Relaxed structures: MnFe2Si

In MnFe2Si, a fraction x of the Si atoms was replaced by Ge. Every composition used one cell of 12 atoms with 3 of these sites, and the atoms and the lattice relaxed.

MnFe2Si (Fm-3m), spin-polarized, relaxed in PBEsol:
{"group": "Fm-3m", "cell": {"a": 5.52}, "sites": [["Fe", "8c", 0.25, 0.25, 0.25], ["Mn", "4a", 0, 0, 0], ["Si", "4b", 0, 0, 0.5]]}

MnFe2Ge (I4/mmm), spin-polarized, relaxed in PBEsol:
{"group": "I4/mmm", "cell": {"a": 3.969, "c": 5.616}, "sites": [["Fe", "4d", 0, 0.5, 0.25], ["Ge", "2b", 0, 0, 0.5], ["Mn", "2a", 0, 0, 0]]}
